Relaxed structures: Ir5GaAl4

Shear strain was applied to Ir5GaAl4 between [110] and [001]. The strain is the decrease of the right angle between them, in hundredths of a radian. Only the atoms relaxed in the strained cells.

Ir5GaAl4 (P4/mmm), relaxed in rSCAN (VASP):
{"group": "P4/mmm", "cell": {"a": 2.969, "c": 15.345}, "sites": [["Al", "2h", 0.5, 0.5, 0.0992], ["Al", "2h", 0.5, 0.5, 0.2979], ["Ga", "1d", 0.5, 0.5, 0.5], ["Ir", "1a", 0, 0, 0], ["Ir", "2g", 0, 0, 0.1974], ["Ir", "2g", 0, 0, 0.3964]]}

Ir5GaAl4 (P4/mmm), relaxed in HSE12s (our DFT code):
{"group": "P4/mmm", "cell": {"a": 2.983, "c": 14.927}, "sites": [["Al", "2h", 0.5, 0.5, 0.0997], ["Al", "2h", 0.5, 0.5, 0.2986], ["Ga", "1d", 0.5, 0.5, 0.5], ["Ir", "1a", 0, 0, 0], ["Ir", "2g", 0, 0, 0.1991], ["Ir", "2g", 0, 0, 0.3981]]}

Ir5GaAl4 (P4/mmm), +1.5% shear strain between [110] and [001], relaxed in r2SCAN (our DFT code):
{"group": "C2/m", "cell": {"a": 4.242, "b": 4.242, "c": 15.004, "beta": 90.86}, "sites": [["Al", "4i", 0.0005, 0.5, 0.0997], ["Al", "4i", 0.0014, 0.5, 0.2989], ["Ga", "2d", 0, 0.5, 0.5], ["Ir", "2a", 0, 0, 0], ["Ir", "4i", 0.001, 0, 0.1992], ["Ir", "4i", 0.0021, 0, 0.3985]]}

Ir5GaAl4 (P4/mmm), +1.5% shear strain between [110] and [001], relaxed in PBEsol (our DFT code):
{"group": "C2/m", "cell": {"a": 4.235, "b": 4.235, "c": 14.991, "beta": 90.86}, "sites": [["Al", "4i", 0.0005, 0.5, 0.0997], ["Al", "4i", 0.0016, 0.5, 0.299], ["Ga", "2d", 0, 0.5, 0.5], ["Ir", "2a", 0, 0, 0], ["Ir", "4i", 0.0012, 0, 0.1992], ["Ir", "4i", 0.0024, 0, 0.3984]]}

Ir5GaAl4 (P4/mmm), +1.5% shear strain between [110] and [001], relaxed in HSE06 (our DFT code):
{"group": "C2/m", "cell": {"a": 4.231, "b": 4.231, "c": 14.963, "beta": 90.86}, "sites": [["Al", "4i", 0.0004, 0.5, 0.0997], ["Al", "4i", 0.0011, 0.5, 0.2986], ["Ga", "2d", 0, 0.5, 0.5], ["Ir", "2a", 0, 0, 0], ["Ir", "4i", 0.0008, 0, 0.1991], ["Ir", "4i", 0.0017, 0, 0.3982]]}

Ir5GaAl4 (P4/mmm), +1.5% shear strain between [110] and [001], relaxed in HSE12s (our DFT code):
{"group": "C2/m", "cell": {"a": 4.219, "b": 4.219, "c": 14.929, "beta": 90.86}, "sites": [["Al", "4i", 0.0004, 0.5, 0.0997], ["Al", "4i", 0.0011, 0.5, 0.2986], ["Ga", "2d", 0, 0.5, 0.5], ["Ir", "2a", 0, 0, 0], ["Ir", "4i", 0.0008, 0, 0.1991], ["Ir", "4i", 0.0016, 0, 0.3981]]}

Ir5GaAl4 (P4/mmm), +3% shear strain between [110] and [001], relaxed in r2SCAN (our DFT code):
{"group": "C2/m", "cell": {"a": 4.243, "b": 4.242, "c": 15.005, "beta": 91.72}, "sites": [["Al", "4i", 0.0009, 0.5, 0.0997], ["Al", "4i", 0.0028, 0.5, 0.2989], ["Ga", "2d", 0, 0.5, 0.5], ["Ir", "2a", 0, 0, 0], ["Ir", "4i", 0.002, 0, 0.1992], ["Ir", "4i", 0.0043, 0, 0.3984]]}

Ir5GaAl4 (P4/mmm), +3% shear strain between [110] and [001], relaxed in PBEsol (our DFT code):
{"group": "C2/m", "cell": {"a": 4.236, "b": 4.235, "c": 14.992, "beta": 91.72}, "sites": [["Al", "4i", 0.0011, 0.5, 0.0997], ["Al", "4i", 0.003, 0.5, 0.2989], ["Ga", "2d", 0, 0.5, 0.5], ["Ir", "2a", 0, 0, 0], ["Ir", "4i", 0.0023, 0, 0.1991], ["Ir", "4i", 0.0046, 0, 0.3983]]}

Ir5GaAl4 (P4/mmm), +3% shear strain between [110] and [001], relaxed in HSE06 (our DFT code):
{"group": "C2/m", "cell": {"a": 4.232, "b": 4.231, "c": 14.965, "beta": 91.72}, "sites": [["Al", "4i", 0.0008, 0.5, 0.0997], ["Al", "4i", 0.0024, 0.5, 0.2986], ["Ga", "2d", 0, 0.5, 0.5], ["Ir", "2a", 0, 0, 0], ["Ir", "4i", 0.0017, 0, 0.1991], ["Ir", "4i", 0.0035, 0, 0.3981]]}

Ir5GaAl4 (P4/mmm), +3% shear strain between [110] and [001], relaxed in HSE12s (our DFT code):
{"group": "C2/m", "cell": {"a": 4.219, "b": 4.219, "c": 14.93, "beta": 91.72}, "sites": [["Al", "4i", 0.0007, 0.5, 0.0996], ["Al", "4i", 0.0022, 0.5, 0.2986], ["Ga", "2d", 0, 0.5, 0.5], ["Ir", "2a", 0, 0, 0], ["Ir", "4i", 0.0016, 0, 0.199], ["Ir", "4i", 0.0033, 0, 0.398]]}

Ir5GaAl4 (P4/mmm), +4.5% shear strain between [110] and [001], relaxed in r2SCAN (our DFT code):
{"group": "C2/m", "cell": {"a": 4.243, "b": 4.242, "c": 15.007, "beta": 92.58}, "sites": [["Al", "4i", 0.0014, 0.5, 0.0997], ["Al", "4i", 0.0042, 0.5, 0.2988], ["Ga", "2d", 0, 0.5, 0.5], ["Ir", "2a", 0, 0, 0], ["Ir", "4i", 0.003, 0, 0.1991], ["Ir", "4i", 0.0064, 0, 0.3982]]}

Ir5GaAl4 (P4/mmm), +4.5% shear strain between [110] and [001], relaxed in PBEsol (our DFT code):
{"group": "C2/m", "cell": {"a": 4.236, "b": 4.235, "c": 14.995, "beta": 92.58}, "sites": [["Al", "4i", 0.0015, 0.5, 0.0997], ["Al", "4i", 0.0043, 0.5, 0.2989], ["Ga", "2d", 0, 0.5, 0.5], ["Ir", "2a", 0, 0, 0], ["Ir", "4i", 0.0033, 0, 0.1991], ["Ir", "4i", 0.0066, 0, 0.3982]]}

Ir5GaAl4 (P4/mmm), +4.5% shear strain between [110] and [001], relaxed in rSCAN (VASP):
{"group": "C2/m", "cell": {"a": 4.199, "b": 4.198, "c": 15.359, "beta": 92.58}, "sites": [["Al", "4i", 0.0024, 0.5, 0.099], ["Al", "4i", 0.007, 0.5, 0.2976], ["Ga", "2d", 0, 0.5, 0.5], ["Ir", "2a", 0, 0, 0], ["Ir", "4i", 0.0055, 0, 0.1969], ["Ir", "4i", 0.0122, 0, 0.3954]]}

Ir5GaAl4 (P4/mmm), +4.5% shear strain between [110] and [001], relaxed in HSE06 (our DFT code):
{"group": "C2/m", "cell": {"a": 4.232, "b": 4.231, "c": 14.967, "beta": 92.58}, "sites": [["Al", "4i", 0.0013, 0.5, 0.0996], ["Al", "4i", 0.0038, 0.5, 0.2986], ["Ga", "2d", 0, 0.5, 0.5], ["Ir", "2a", 0, 0, 0], ["Ir", "4i", 0.0029, 0, 0.199], ["Ir", "4i", 0.0056, 0, 0.3979]]}

Ir5GaAl4 (P4/mmm), +4.5% shear strain between [110] and [001], relaxed in HSE12s (our DFT code):
{"group": "C2/m", "cell": {"a": 4.22, "b": 4.219, "c": 14.932, "beta": 92.58}, "sites": [["Al", "4i", 0.0012, 0.5, 0.0996], ["Al", "4i", 0.0036, 0.5, 0.2986], ["Ga", "2d", 0, 0.5, 0.5], ["Ir", "2a", 0, 0, 0], ["Ir", "4i", 0.0027, 0, 0.199], ["Ir", "4i", 0.0052, 0, 0.3978]]}
